Relaxed structures: Ba3PbSn2O9

One point defect at a time was put into Ba3PbSn2O9: Sn vacancy; Ba vacancy (site 2 of 2). The perfect cell has 30 atoms. Its lattice was held, and the atoms relaxed.

A neutral Sn vacancy in Ba3PbSn2O9 (P-3m1), 30-atom cell, relaxed in r2SCAN:
29
Lattice="5.9135 0 0 -2.9568 5.1213 0 0 0 14.4962" pbc="T T T"
Sn 2.957 1.707 1.139
O 1.508 0.871 2.305
O 4.405 0.871 2.305
O 2.957 3.379 2.305
Ba 0 3.414 2.591
Pb 0 0 3.539
O 0 1.692 4.78
O -1.491 4.275 4.78
O 1.491 4.275 4.78
Ba 2.957 1.707 5.001
Ba 0 0 7.074
O 2.957 0.091 7.312
O 1.557 2.515 7.312
O 4.356 2.515 7.312
Sn 2.957 1.707 8.53
Ba 0 3.414 9.446
O 1.508 0.87 9.699
O 4.406 0.87 9.699
O 2.957 3.38 9.699
Pb 0 0 10.915
Ba 2.957 1.707 12.094
O 0 1.738 12.165
O -1.452 4.252 12.165
O 1.452 4.252 12.165
Sn 0 3.414 13.333
Ba 0 0 14.485
O 2.957 0.008 14.475
O 1.485 2.557 14.475
O 4.429 2.557 14.475

A neutral Sn vacancy in Ba3PbSn2O9 (P-3m1), 30-atom cell, relaxed in PBEsol:
29
Lattice="5.9018 0 0 -2.9509 5.1111 0 0 0 14.4683" pbc="T T T"
Sn 2.951 1.704 1.145
O 1.504 0.868 2.311
O 4.398 0.868 2.311
O 2.951 3.374 2.311
Ba 0 3.407 2.628
Pb 0 0 3.559
O 0 1.701 4.799
O -1.478 4.261 4.799
O 1.478 4.261 4.799
Ba 2.951 1.704 5.006
Ba 0 0 7.055
O 2.951 0.073 7.278
O 1.538 2.519 7.278
O 4.363 2.519 7.278
Sn 2.951 1.704 8.481
Ba 0 3.407 9.365
O 1.504 0.869 9.663
O 4.397 0.869 9.663
O 2.951 3.374 9.663
Pb 0 0 10.883
O 0 1.725 12.148
Ba 2.951 1.704 12.063
O -1.457 4.248 12.148
O 1.457 4.248 12.148
Sn 0 3.407 13.307
O 2.951 0.011 14.444
O 1.485 2.55 14.444
O 4.417 2.55 14.444
Ba 0 0 14.465

A neutral Ba vacancy (site 2 of 2) in Ba3PbSn2O9 (P-3m1), 30-atom cell, relaxed in r2SCAN:
29
Lattice="5.9135 0 0 -2.9568 5.1213 0 0 0 14.4962" pbc="T T T"
Ba 0 0 0.086
Sn 2.957 1.707 1.177
O 1.518 0.876 2.36
O 4.396 0.876 2.36
O 2.957 3.369 2.36
Pb 0 0 3.586
Ba 2.957 1.707 4.716
O 0 1.665 4.979
O -1.515 4.289 4.979
O 1.515 4.289 4.979
Sn 0 3.414 6.021
Ba 0 0 7.245
O -1.465 2.568 7.262
O 1.465 2.568 7.262
O 0 5.106 7.262
Sn 2.957 1.707 8.4
O 1.515 0.875 9.624
O 4.398 0.875 9.624
O 2.957 3.372 9.624
Ba 0 3.414 9.672
Pb 0 0 10.892
Ba 2.957 1.707 12.076
O 0 1.765 12.119
O -1.428 4.239 12.119
O 1.428 4.239 12.119
Sn 0 3.414 13.4
O 2.957 0.072 14.403
O 1.541 2.525 14.403
O 4.373 2.525 14.403

A neutral Ba vacancy (site 2 of 2) in Ba3PbSn2O9 (P-3m1), 30-atom cell, relaxed in PBEsol:
29
Lattice="5.9018 0 0 -2.9509 5.1111 0 0 0 14.4683" pbc="T T T"
Ba 0 0 0.086
Sn 2.951 1.704 1.174
O 1.514 0.874 2.355
O 4.388 0.874 2.355
O 2.951 3.363 2.355
Pb 0 0 3.579
Ba 2.951 1.704 4.705
O 0 1.647 4.989
O -1.525 4.288 4.989
O 1.525 4.288 4.989
Sn 0 3.407 6.008
Ba 0 0 7.23
O -1.459 2.565 7.255
O 1.459 2.565 7.255
O 0 5.092 7.255
Sn 2.951 1.704 8.384
O 1.512 0.873 9.608
O 4.389 0.873 9.608
O 2.951 3.365 9.608
Ba 0 3.407 9.652
Pb 0 0 10.87
Ba 2.951 1.704 12.054
O 0 1.766 12.089
O -1.422 4.228 12.089
O 1.422 4.228 12.089
Sn 0 3.407 13.374
O 2.951 0.083 14.357
O 1.547 2.514 14.357
O 4.355 2.514 14.357
